Monoclinic Sc4Ni4Ga3Si from first principles

This crystal was modelled from ScRuGa (Imma) by replacing Ru by Ni, then replacing 25% of the Ga by Si in an ordered pattern.

Method
r2SCAN: meta-GGA DFT (our DFT code), gave the structure
HSE06: hybrid DFT (our DFT code), relaxed for itself
PBEsol: plane-wave DFT (our DFT code), relaxed for itself
PET-OMat-S: machine-learned potential, relaxed for itself

Computing times, on virtual CPUs of a shared AMD EPYC server
Method | k-points | One run
r2SCAN (our DFT code) | 7×7×5 | 1.8 min on 1 CPU
r2SCAN (VASP) | 7×7×5 | not given
PBEsol (our DFT code) | 7×7×5 | 73 s on 1 CPU
MS-B86bl (VASP) | 7×7×5 | not given
r2SCAN+rVV10 (our DFT code) | 7×7×5 | 1.8 min on 6 CPUs
HSE06 (our DFT code) | 7×7×5 | 70 s on 8 CPUs
PET-OMat-S | n/a | under 1 s on 1 CPU
One run is the wall time to compute the 12-atom cell from scratch, at fixed geometry with those k-points, plus any analysis of its bands, orbitals and charges, which differs between methods.

The properties listed below are for a state with no moment on Ni. HSE06 tends to make a metal's bands too wide and its moments too large, so a GGA is often nearer to measurement. The density of states is a broadened average over interpolated bands, and can be 20% or more from the value at the Fermi level itself.

Structure
Monoclinic, P2/m (No. 10), with a = 5.093 Å, b = 5.055 Å, c = 6.875 Å, β = 90.7°
Sc 2m (0.251, 0, 0.621), 2n (0.754, 1/2, 0.117)
Si 1a (0, 0, 0)
Ga 1h (1/2, 1/2, 1/2), 1d (1/2, 0, 0), 1f (0, 1/2, 1/2)
Ni 4o (0.239, 0.248, 0.245)

Properties
Property | Method and value
Formation energy (eV/atom) | r2SCAN gives −0.676, HSE06 gives −0.674, PBEsol gives −0.692, PET-OMat-S gives −0.640
Volume per atom (Å³) | r2SCAN gives 14.75, HSE06 gives 14.86, PBEsol gives 14.51, PET-OMat-S gives 15.09
Bulk modulus (GPa) | PBEsol gives 134, PET-OMat-S gives 112
Density of states within 0.4 eV of E_F (states/eV per atom) | r2SCAN gives 0.65, HSE06 gives 0.47, PBEsol gives 0.74
Shear modulus (GPa) | PBEsol gives 73, PET-OMat-S gives 64
Debye temperature from elasticity (K) | PBEsol gives 464, PET-OMat-S gives 438

It has no band gap in r2SCAN, and the states at the Fermi level are mainly Sc d and Ni d. It has none in HSE06 either.

Stability
At 0 K, PBEsol finds no imaginary vibration at the zone centre.